Tetragonal BaSr2CdSb2O from first principles

BaSr2CdSb2O was built from BaSr2CaSb2O (I4mm) by replacing Ca by Cd.

Method
The geometry is from r2SCAN (VASP, 520 eV cutoff) under symmetry constraints. Single-point runs followed with LDA (GPAW). Values from PBEsol (Quantum ESPRESSO) and the machine-learned potential MACE-MPA-0 follow a separate relaxation.

Computing times, on virtual CPUs of a shared Intel Xeon server
Method | k-points | One run
r2SCAN (VASP) | 8×8×8 | not given
r2SCAN (GPAW) | 8×8×8 | 25 min on 8 CPUs
PBEsol (Quantum ESPRESSO) | 8×8×8 | not given
LDA (GPAW) | 8×8×8 | 13 min on 4 CPUs
SCAN (VASP) | 8×8×8 | not given
v2-sregTM (VASP) | 8×8×8 | not given
HSE06 (VASP) | 8×8×8 | not given
MACE-MPA-0 | n/a | under 1 s on 1 CPU
One run is the wall time to compute the 7-atom cell from scratch, at fixed geometry with those k-points, plus any analysis of its bands, orbitals and charges, which differs between methods. HSE06 (VASP) takes its exact exchange from every second k-point along each axis.

A machine-learned potential finds that this structure, once disturbed, distorts and gains at least 97 meV per atom. The density of states is a broadened average over interpolated bands, and can be 20% or more from the value at the Fermi level itself.

Structure
The crystal is tetragonal (I4mm). Its primitive cell in JSON:
{"lattice_angstrom": [[0.0, -4.9842, 0.0], [-4.9842, 0.0, 0.0], [2.4921, -2.4921, -8.6393]], "species": ["O", "Cd", "Sr", "Sr", "Sb", "Sb", "Ba"], "fractional": [[0.1612, 0.8388, 0.6776], [0.3733, 0.6267, 0.2534], [0.6836, 0.8164, 0.6328], [0.1836, 0.3164, 0.6328], [0.5393, 0.4607, 0.9214], [0.8136, 0.1864, 0.3729], [0.0082, 0.9918, 0.9835]]}

Properties
Formation energy (eV/atom): r2SCAN gives −1.425, PBEsol gives −1.254, MACE-MPA-0 gives −1.269
Volume per atom (Å³): r2SCAN gives 30.66, PBEsol gives 29.34, MACE-MPA-0 gives 30.75
Density of states at E_F (states/eV per atom): r2SCAN gives 0.14, PBEsol gives 0.23, LDA gives 0.25

It has no band gap in r2SCAN, and the states at the Fermi level are mainly Sb p.

Stability
At 0 K, MACE-MPA-0 finds it unstable, with imaginary vibration at the zone centre (down to 53i cm⁻¹).